Relaxed structures: Sr2ZrCrO6

In Sr2ZrCrO6, every Zr atom was replaced by Ti or Hf. Each began in the structure of Sr2ZrCrO6, and the atoms and the lattice relaxed within its symmetry.

Sr2TiCrO6 (P4/mmm), held on the lattice of Sr2ZrCrO6, spin-polarized, relaxed in PBEsol (VASP):
{"group": "P4/mmm", "cell": {"a": 4.008, "c": 7.868}, "sites": [["Cr", "1c", 0.5, 0.5, 0], ["O", "2e", 0, 0.5, 0.5], ["O", "2f", 0, 0.5, 0], ["O", "2h", 0.5, 0.5, 0.2458], ["Sr", "2g", 0, 0, 0.2452], ["Ti", "1d", 0.5, 0.5, 0.5]]}
